Relaxed structures: GaSn

In GaSn, every Ga atom was replaced by Al, In or Pb. Each began in the structure of GaSn, and the atoms and the lattice relaxed within its symmetry.

AlSn (P63/mmc), relaxed in PBE:
{"group": "P6_3/mmc", "cell": {"a": 4.486, "c": 5.555}, "sites": [["Al", "2a", 0, 0, 0], ["Sn", "2c", "1/3", "2/3", 0.25]]}

InSn (P63/mmc), relaxed in PBE:
{"group": "P6_3/mmc", "cell": {"a": 4.601, "c": 6.566}, "sites": [["In", "2a", 0, 0, 0], ["Sn", "2c", "1/3", "2/3", 0.25]]}

PbSn (P63/mmc), unstable to distortion according to a learned potential, relaxed in PBE:
{"group": "P6_3/mmc", "cell": {"a": 4.608, "c": 7.222}, "sites": [["Pb", "2a", 0, 0, 0], ["Sn", "2c", "1/3", "2/3", 0.25]]}

AlSn (P63/mmc), held on the lattice of GaSn, relaxed in PBE:
{"group": "P6_3/mmc", "cell": {"a": 4.412, "c": 5.94}, "sites": [["Al", "2a", 0, 0, 0], ["Sn", "2c", "1/3", "2/3", 0.25]]}
